Computed properties of Pb4BiSbBr2 (P2/m)

This crystal was derived from Pb4AsSbBr2 (P2/m) by replacing As by Bi.

How was it computed?
The geometry is from r2SCAN (VASP, 450 eV cutoff) under symmetry constraints. Values from PBEsol (VASP), the machine-learned potential PET-OMat-S and SCAN (VASP) follow a separate relaxation.

Computing times, on virtual CPUs of a shared Intel Xeon server
Method | k-points | One run
r2SCAN (VASP) | 4×6×4 | not given
r2SCAN (GPAW) | 4×6×4 | 4.5 min on 8 CPUs
PBEsol (VASP) | 4×6×4 | not given
SCAN (VASP) | 4×6×4 | not given
HSE12s (VASP) | 2×3×2 | not given
HSE06 (VASP) | 2×4×2 | not given
PET-OMat-S | n/a | under 1 s on 1 CPU
One run is the wall time to compute the 8-atom cell from scratch, at fixed geometry with those k-points, plus any analysis of its bands, orbitals and charges, which differs between methods. Semilocal runs correct the energies, forces and stresses of HSE06 (VASP) for a coarse k-mesh, and a single run's time leaves them out.

The formation energy's elemental references include the Br2 molecule.

Where are the atoms?
The crystal is monoclinic (P2/m). Its primitive cell in POSCAR format:
Pb4BiSbBr2
1.0
8.0054 0 0.0023
0 4.629 0
-2.6758 0 7.4329
Bi Br Sb Pb
1 2 1 4
Direct
0.5 0.5 0
0 0.5 0.5
0.5 0 0.5
0 0 0
0.253 0 0.7715
0.747 0 0.2285
0.2381 0.5 0.2264
0.7619 0.5 0.7736

What does the calculation predict?
Formation energy (eV/atom): r2SCAN gives −0.471, PBEsol gives −0.357, PET-OMat-S gives −0.367
Volume per atom (Å³): r2SCAN gives 34.43, PBEsol gives 32.85, PET-OMat-S gives 35.27, SCAN gives 33.60
Bulk modulus (GPa): PET-OMat-S gives 31

It has no band gap in r2SCAN. VdW-DF2 in the program VASP disagrees on the volume per atom, giving 38.43 Å³.

What is known of its stability?
At 0 K, PET-OMat-S finds a vibration that is very soft or unstable.